Hg5Zn2Te7 (R-3m)

The starting structure is that of HgTe (Fm-3m), with 2/7 of the Hg replaced by Zn in one ordered arrangement.

Method
VASP relaxed the cell in r2SCAN, with PBE PAW potentials (Zn, Te, Hg), a 450 eV cutoff, Gaussian smearing of 0.1 eV. A copy was also relaxed with PBEsol (VASP) and the machine-learned potential PET-OMat-S.

Computing times, on virtual CPUs of a shared Intel Xeon server
Method | k-points | One run
r2SCAN (VASP) | 9×9×9 | 12 min on 16 CPUs
PBEsol (VASP) | 9×9×9 | 3.1 min on 12 CPUs
PET-OMat-S | n/a | under 1 s on 1 CPU
One run is the wall time to compute the 14-atom cell from scratch, at fixed geometry with those k-points, plus any analysis of its bands, orbitals and charges, which differs between methods.

A machine-learned potential finds that this structure, once disturbed, distorts and gains at least 106 meV per atom. The density of states is a broadened average over interpolated bands, and can be 20% or more from the value at the Fermi level itself.

Structure
The crystal is trigonal (R-3m). Its primitive cell in POSCAR format:
Hg5Zn2Te7
1.0
2.1132 3.6602 0
-2.1132 3.6602 0
0 -2.4401 24.414
Zn Te Hg
2 7 5
Direct
0.3556 0.3556 0.0668
0.6444 0.6444 0.9332
0.4262 0.4262 0.2787
0.7095 0.7095 0.1284
0 0 0
0.2905 0.2905 0.8716
0.5738 0.5738 0.7213
0.858 0.858 0.5738
0.142 0.142 0.4262
0.784 0.784 0.3521
0.0685 0.0685 0.2054
0.9315 0.9315 0.7946
0.216 0.216 0.6479
0.5 0.5 0.5

Properties
Property | Method and value
Formation energy (eV/atom) | r2SCAN gives −0.089, PBEsol gives −0.084, PET-OMat-S gives −0.043
Volume per atom (Å³) | r2SCAN gives 26.98, PBEsol gives 25.89, PET-OMat-S gives 27.79
Density of states within 0.4 eV of E_F (states/eV per atom) | r2SCAN gives 0.47, PBEsol gives 0.48

It has no band gap in r2SCAN, and the states at the Fermi level are mainly Te p. With 11×11×11 k-points in place of 9×9×9, r2SCAN gives a density of states within 0.4 eV of E_F of 0.51 states/eV per atom.

Stability
At 0 K, PET-OMat-S finds it unstable, with imaginary vibration at the zone centre (down to 66i cm⁻¹).